La3Ga (I4/mmm)

La3Ga was modelled from La3Sn (I4/mmm) by replacing Sn by Ga.

Structure relaxed by PBEsol in our DFT code. Relaxed separately: the machine-learned potential PET-OMAD-S.

Computing times, on virtual CPUs of a shared AMD EPYC server
Method | k-points | One run
PBEsol (our DFT code) | 10×10×10 | 38 s on 1 CPU
r2SCAN (our DFT code) | 10×10×10 | 44 s on 1 CPU
HSE06 (our DFT code) | 8×8×8 | 68 s on 6 CPUs
PET-OMAD-S | n/a | under 1 s on 1 CPU
One run is the wall time to compute the 4-atom cell from scratch, at fixed geometry with those k-points, plus any analysis of its bands, orbitals and charges, which differs between methods.

A machine-learned potential finds that this structure, once disturbed, distorts and gains at least 46 meV per atom. PBEsol: This metal's shear constants change too much with the k-mesh or smearing to give. The plasma energy is the unscreened one, from the bands' slopes on the Fermi surface, which was sampled on a fine grid of its own, and not on the k-mesh. It is not the plasmon's energy, which is shifted by transitions between bands. Among metals that have been measured, Drude fits to optical data mostly come within 10% of such values for simple and noble metals. They are up to about 40% lower for transition metals and their compounds, and lower still for strongly correlated ones. The mean over directions is a root mean square. The product ρλ of resistivity and mean free path follows from the Fermi surface alone, which was sampled on a fine grid of its own, and not on the k-mesh. It assumes one mean free path λ for all electrons, and gives neither ρ nor λ by itself. The smaller it is, the less resistivity a thin film's or wire's surfaces add. As a guide to real films it is rough: among metals that have been measured, fits to resistivity against thickness match it for some, and are larger for most, at times tenfold. The mean over directions is a harmonic one.

Property | Method and value
Formation energy (eV/atom) | PBEsol gives −0.278, PET-OMAD-S gives −0.384
Volume per atom (Å³) | PBEsol gives 27.95, PET-OMAD-S gives 28.16
Drude plasma energy (mean over directions), in eV | PBEsol gives 4.69
Resistivity times mean free path, ρλ (mean over directions), in 10⁻¹⁶ Ω m² | PBEsol gives 10.2

It has no band gap in PBEsol, and the states at the Fermi level are mainly La d. It has none in HSE06 either. BEEF-vdW in the program VASP disagrees on the volume per atom, giving 30.54 Å³.

At 0 K, PBEsol finds no imaginary vibration at the zone centre, though PET-OMAD-S finds a vibration that is very soft or unstable.

The crystal is tetragonal (I4/mmm). Its primitive cell in fractional coordinates:
a, b, c = 5.97, 5.97, 5.97 Å; α, β, γ = 132.99°, 132.99°, 68.67°
Ga 0.5 0.5 0
La 0 0 0
La 0.75 0.25 0.5
La 0.25 0.75 0.5